Crystal record: BaEu2Rh4Ge16 (I4/mmm)

The starting structure is that of Ba3Rh4Ge16 (I4/mmm), with the Ba on one of its sites replaced by Eu.

VASP relaxed the atoms and the lattice in PBE+U, with PBE PAW potentials (Ge_d, Rh_pv, Ba_sv_GW, Eu), a 520 eV cutoff, Gaussian smearing of 0.1 eV, U = 6 eV on Eu f and 4×4×4 k-points along the computed cell's own vectors. The spins are collinear and spin–orbit coupling is left out, so no moment has an orbital part. An atom's moment is the part within a sphere round it, so the atoms' moments needn't add up to the cell's. In a test, a search of spin orders like the one below ended with antiparallel spins for three in four known antiferromagnets, and with parallel ones for seven in eight ferromagnets.

Computing times, on virtual CPUs of a shared Intel Xeon server
Method | k-points | Work | Runs | Total CPU time
PBE+U (VASP) | 4×4×4 | 1 cell of 23 atoms, relaxed | 7 | 34 h
A total includes any relaxation, mostly from another method's geometry, and further runs for band edges, spin states, other properties or references, whose cells and meshes can differ.

The PBE+U formation energy is against the pure elements, each relaxed by the same method, and has no fitted corrections. In a test on known compounds, such values lay typically 0.05 eV per atom from measured enthalpies, and over 0.18 in one case of ten. It doesn't show whether the crystal is stable against other compounds.

The crystal is tetragonal (I4/mmm). Its 23-atom cell in extended XYZ format, in Å:
23
Lattice="0 -6.5916 0 -6.5916 0 0 3.2958 -3.2958 -11.0248" pbc="T T T"
Ge -4.993 -4.993 -2.907
Ge -1.598 -1.598 -2.907
Ge -1.598 -4.993 -2.907
Ge -4.993 -1.598 -2.907
Ge 1.698 -4.894 -8.117
Ge -1.698 -8.289 -8.117
Ge -1.698 -4.894 -8.117
Ge 1.698 -8.289 -8.117
Ge -3.296 -5.105 0
Ge -3.296 -1.487 0
Ge -1.487 -3.296 0
Ge -5.105 -3.296 0
Ge 0 -6.592 -4.375
Ge -3.296 -3.296 -6.65
Ge 0 -6.592 -6.85
Ge -3.296 -3.296 -4.175
Rh -3.296 -6.592 -1.999
Rh 0 -3.296 -1.999
Rh 0 -3.296 -9.025
Rh -3.296 -6.592 -9.025
Ba 0 0 0
Eu -3.296 -6.592 -5.512
Eu 0 -3.296 -5.512

Spin moments in μB, in the same order of atoms:
PBE+U: −0.01 −0.01 −0.01 −0.01 −0.01 −0.01 −0.01 −0.01 0.00 0.00 0.00 0.00 −0.01 −0.01 −0.01 −0.01 −0.02 −0.02 −0.02 −0.02 0.00 6.73 6.73

Net spin moment of the 23-atom cell: PBE+U gives 13.90 μB
Formation energy: PBE+U gives −0.391 eV/atom
Volume: PBE+U gives 20.83 Å³ per atom

In PBE+U the state given has parallel spins, and no gap or one of under 0.1 eV. Its spins started with sizes of 7 μB on Eu. The crystal was first relaxed from a start with parallel spins, and one other pattern of signs was then tried at that geometry. The first state is the one given. The other had antiparallel spins that cancel, and lay within 1 meV per atom of Eu of it, above or below. So small a difference leaves the true order open. The relaxation kept the symmetry of the atoms and their starting spins. Any distortions of under 0.02 Å were then averaged out.